Relaxed structures: In2GaN3

Films of In2GaN3 with (10-10) faces were cut to different thicknesses. Each has the bulk's composition, and bare surfaces. Indices refer to the conventional cell of the ordered crystal (P-3m1). On the cubic axes of the simpler crystal in which Ga and In aren't told apart, (10-10) is of the type {211}. The in-plane lattice was held at the bulk's, and all atoms relaxed.

The (10-10) surface of In2GaN3 (P-3m1), 5.5 Å film, relaxed in r2SCAN (VASP):
12
Lattice="3.1958 0 0 0 7.8562 0 0 0 17.6034" pbc="T T F"
In 0 5.295 6.572
N 0 0.946 6.747
Ga 1.598 0.118 7.526
N 1.598 4.104 7.502
In 0 2.608 8.084
N 0 6.676 8.266
N 1.598 1.18 9.337
In 1.598 5.248 9.519
N 0 3.752 10.101
Ga 0 7.739 10.077
N 1.598 6.91 10.856
In 1.598 2.561 11.032

The (10-10) surface of In2GaN3 (P-3m1), 5.5 Å film, relaxed in PBEsol (Quantum ESPRESSO):
12
Lattice="3.1901 0 0 0 7.846 0 0 0 17.6034" pbc="T T F"
In 0 5.3 6.579
N 0 0.944 6.753
Ga 1.595 0.111 7.526
N 1.595 4.105 7.511
In 0 2.606 8.084
N 0 6.677 8.269
N 1.595 1.169 9.334
In 1.595 5.239 9.519
N 0 3.741 10.092
Ga 0 7.735 10.078
N 1.595 6.902 10.851
In 1.595 2.546 11.025

The (10-10) surface of In2GaN3 (P-3m1), 8.3 Å film, relaxed in r2SCAN (VASP):
18
Lattice="3.1958 0 0 0 7.8562 0 0 0 20.3654" pbc="T T F"
In 0 5.284 6.5
N 0 0.848 6.773
N 1.598 4.039 7.395
Ga 1.598 0.111 7.566
In 0 2.57 8.078
N 0 6.624 8.33
N 1.598 1.157 9.341
In 1.598 5.266 9.318
Ga 0 0 10.183
N 0 3.928 10.183
In 1.598 2.591 11.047
N 1.598 6.699 11.025
N 0 1.233 12.035
In 0 5.286 12.287
Ga 1.598 7.745 12.799
N 1.598 3.817 12.971
N 0 7.008 13.593
In 0 2.572 13.866

The (10-10) surface of In2GaN3 (P-3m1), 8.3 Å film, relaxed in PBEsol (Quantum ESPRESSO):
18
Lattice="3.1901 0 0 0 7.846 0 0 0 20.3654" pbc="T T F"
In 0 5.299 6.512
N 0 0.857 6.782
N 1.595 4.047 7.405
Ga 1.595 0.11 7.569
In 0 2.574 8.085
N 0 6.626 8.333
N 1.595 1.154 9.348
In 1.595 5.26 9.321
Ga 0 0 10.183
N 0 3.923 10.183
In 1.595 2.586 11.044
N 1.595 6.692 11.017
N 0 1.22 12.032
In 0 5.272 12.281
Ga 1.595 7.736 12.796
N 1.595 3.799 12.961
N 0 6.989 13.584
In 0 2.547 13.853

The (10-10) surface of In2GaN3 (P-3m1), 11.0 Å film, relaxed in r2SCAN (VASP):
24
Lattice="3.1958 0 0 0 7.8562 0 0 0 23.1275" pbc="T T F"
In 0 5.266 6.44
N 0 0.827 6.786
N 1.598 4.02 7.36
Ga 1.598 0.084 7.597
In 0 2.567 8.058
N 0 6.613 8.3
In 1.598 5.255 9.26
N 1.598 1.129 9.365
N 0 3.91 10.139
Ga 0 0.052 10.238
In 1.598 2.571 11.062
N 1.598 6.67 11.076
N 0 1.186 12.052
In 0 5.286 12.066
Ga 1.598 7.804 12.89
N 1.598 3.946 12.988
N 0 6.727 13.762
In 0 2.601 13.868
N 1.598 1.243 14.828
In 1.598 5.289 15.069
Ga 0 7.772 15.53
N 0 3.836 15.767
N 1.598 7.029 16.342
In 1.598 2.591 16.688

The (10-10) surface of In2GaN3 (P-3m1), 11.0 Å film, relaxed in PBEsol (Quantum ESPRESSO):
24
Lattice="3.1901 0 0 0 7.846 0 0 0 23.1275" pbc="T T F"
In 0 5.295 6.476
N 0 0.836 6.802
N 1.595 4.033 7.367
Ga 1.595 0.092 7.603
In 0 2.576 8.069
N 0 6.618 8.332
In 1.595 5.252 9.272
N 1.595 1.126 9.373
N 0 3.897 10.137
Ga 0 0.047 10.231
In 1.595 2.564 11.062
N 1.595 6.663 11.08
N 0 1.183 12.048
In 0 5.282 12.065
Ga 1.595 7.799 12.897
N 1.595 3.949 12.99
N 0 6.72 13.755
In 0 2.594 13.855
N 1.595 1.228 14.796
In 1.595 5.27 15.058
Ga 0 7.754 15.524
N 0 3.813 15.761
N 1.595 7.01 16.325
In 1.595 2.551 16.651
